Crystal record: Pb3Cd2S3Se2 (R3m)

The starting structure is that of PbS (Fm-3m), with 2/5 of the Pb replaced by Cd and 2/5 of the S replaced by Se in one ordered arrangement.

Method
The geometry is from PBE (Quantum ESPRESSO, 45 Ry cutoff) under symmetry constraints. Single-point runs followed with the hybrid HSEsol (VASP). Values from the machine-learned potential PET-OMat-S follow a separate relaxation.

Computing times, on virtual CPUs of a shared server
Method | k-points | One run
PBE (Quantum ESPRESSO) | 7×7×7 | 8.3 min on 8 CPUs
HSEsol (VASP) | 4×4×4 | not given
PET-OMat-S | n/a | under 1 s on 1 CPU
One run is the wall time to compute the 10-atom cell from scratch, at fixed geometry with those k-points, plus any analysis of its bands, orbitals and charges, which differs between methods.

A machine-learned potential finds that this structure, once disturbed, distorts and gains at least 48 meV per atom. Spin-orbit coupling is left out of the properties listed below, though the crystal holds Pb. The formation energy's elemental references include the S8 molecule.

Structure
The crystal is trigonal (R3m). Its primitive cell in extended XYZ format, in Å:
10
Lattice="-2.0788 3.6006 0 2.0788 3.6006 0 -2.0788 -1.2002 -17.0371" pbc="T T T"
S 0 2.4 -11.512
S -2.079 1.2 -8.556
S 0 2.4 -1.803
Se -2.079 3.601 -15.183
Se -2.079 3.601 -5.482
Cd -2.079 3.601 -10.085
Cd 0 2.4 -7.084
Pb -2.079 3.601 -0.063
Pb -2.079 1.2 -13.308
Pb 0 4.801 -3.59

Pb has 3 S at 2.96 to 3.00 and 3 Se at 3.05 to 3.07 Å.

Properties
Method | Band gap (eV) | Formation energy (eV/atom) | Volume per atom (Å³)
PBE | 0.64 | −0.518 | 25.50
HSEsol | 1.11 | n/a | n/a
PET-OMat-S | n/a | −0.512 | 25.57

In PBE the gap is nearly direct; the valence edge is mainly S p and Se p; the conduction edge is mainly Cd s and Pb p. mBJ in the program VASP has no result, as it failed a test of convergence.

Stability
At 0 K, PET-OMat-S finds it unstable, with imaginary vibration at the zone centre (down to 44i cm⁻¹).